Trigonal SrAg2PbCl6 from first principles

The starting structure is a calculated one from the Alexandria database (agm004961405).

r2SCAN: meta-GGA DFT (our DFT code), gave the structure
G0W0@PBE: many-body GW (VASP), at the r2SCAN geometry
PBEsol: plane-wave DFT (our DFT code), relaxed for itself

Computing times, on virtual CPUs of a shared AMD EPYC server
Method | k-points | One run
r2SCAN (our DFT code) | 5×5×5 | 83 s on 1 CPU
PBEsol (our DFT code) | 5×5×5 | 42 s on 1 CPU
r2SCAN+rVV10 (our DFT code) | 5×5×5 | 43 s on 1 CPU
SCAN+rVV10 (VASP) | 5×5×5 | not given
HISS (our DFT code) | 3×3×3 | 61 s on 2 CPUs
HSE06 (VASP) | 3×3×3 | not given
G0W0@PBE (VASP) | 3×3×3 | not given
evGW0@r2SCAN (VASP) | 2×2×2 | not given
One run is the wall time to compute the 10-atom cell from scratch, at fixed geometry with those k-points, plus any analysis of its bands, orbitals and charges, which differs between methods.

The G0W0@PBE gap is rough, as its basis and k-mesh aren't fully converged. Spin-orbit coupling is left out of the properties listed below, though the crystal holds Pb.

The crystal is trigonal (R-3). Its primitive cell in extended XYZ format, in Å:
10
Lattice="7.0603 0.0025 0.0406 3.5279 6.1158 0.0386 3.4903 2.0191 6.8194" pbc="T T T"
Cl 2.442 3.958 0.093
Cl 4.655 3.907 3.802
Cl 2.374 0.087 0.081
Cl 8.115 6.153 3.829
Cl 5.76 1.963 0.106
Cl 8.33 2.034 3.818
Sr 10.554 6.066 5.391
Ag 3.493 1.986 5.63
Ag 7.026 4.028 5.072
Pb 3.515 1.997 1.942

Sr has 6 Cl at 2.90 Å.

Property | r2SCAN | G0W0@PBE | PBEsol
Band gap (eV) | 3.73 | 4.86 | 3.11
Formation energy (eV/atom) | −1.491 | n/a | −1.268
Volume per atom (Å³) | 29.33 | n/a | 28.21
Mean static permittivity | 11.4 | n/a | 11.9
Bulk modulus (GPa) | n/a | n/a | 25
Harmonic-mean electron mass (m_e) | 0.732 | n/a | 0.703

In r2SCAN the gap is indirect; the valence edge is mainly Cl p and Ag d. The self-consistent evGW0@r2SCAN in the program VASP gives a band gap of 5.44 eV.

At 0 K, r2SCAN finds no imaginary vibration at the zone centre, though the machine-learned potential PET-OMat-S finds a vibration that is very soft or unstable.